Computed properties of LiO4I (I41/a)

The starting structure is that of NaO4I (I4_1/a), with Na replaced by Li.

Structure relaxed by PBE+D3(BJ) in the program VASP. Also run on that structure: the hybrid PBE0@PBE (GPAW). Relaxed separately: the machine-learned potential MACE-MPA-0+D3(BJ).

Computing times, on virtual CPUs of a shared server
Method | k-points | One run
PBE+D3(BJ) (VASP) | 5×5×5 | not given
PBE0@PBE (GPAW) | 3×3×3 | 5.6 min on 2 CPUs
MACE-MPA-0+D3(BJ) | n/a | under 1 s on 1 CPU
One run is the wall time to compute the 12-atom cell from scratch, at fixed geometry with those k-points, plus any analysis of its bands, orbitals and charges, which differs between methods.

Spin-orbit coupling is left out of the properties listed below, though the crystal holds I. The formation energy's elemental references include the I2 molecule. In PBE+D3(BJ), the valence edge lies off the points of symmetry and was only roughly located, which at times puts the hole mass 10% or more off.

Property | Method and value
Band gap (eV) | PBE+D3(BJ) gives 1.60, PBE0@PBE gives 4.38
Formation energy (eV/atom) | PBE+D3(BJ) gives −0.766, MACE-MPA-0+D3(BJ) gives −0.925
Volume per atom (Å³) | PBE+D3(BJ) gives 12.35, MACE-MPA-0+D3(BJ) gives 13.18
Mean static permittivity | PBE+D3(BJ) gives 12.1
Harmonic-mean electron mass (m_e) | PBE+D3(BJ) gives 0.471
Harmonic-mean hole mass (m_e) | PBE+D3(BJ) gives 3.19

In PBE+D3(BJ) the gap is indirect; the valence edge is mainly O p.

At 0 K, PBE+D3(BJ) finds it unstable against strain, though local-orbital PBEsol+D3 in the program SIESTA finds no imaginary vibration at the zone centre.

The crystal is tetragonal (I41/a). Its primitive cell in extended XYZ format, in Å:
12
Lattice="-4.8753 0 0 0 4.8753 0 2.4377 -2.4377 -6.2333" pbc="T T T"
Li 0 2.438 -3.117
Li -2.438 2.438 0
O -1.465 3.655 -2.21
O 1.218 1.465 -5.327
O -1.218 -1.465 -5.327
O -3.41 1.22 -2.21
O -3.903 3.655 -0.906
O 1.218 -0.973 -4.023
O -1.218 0.973 -4.023
O -0.973 1.22 -0.906
I -2.438 0 -3.117
I 0 0 0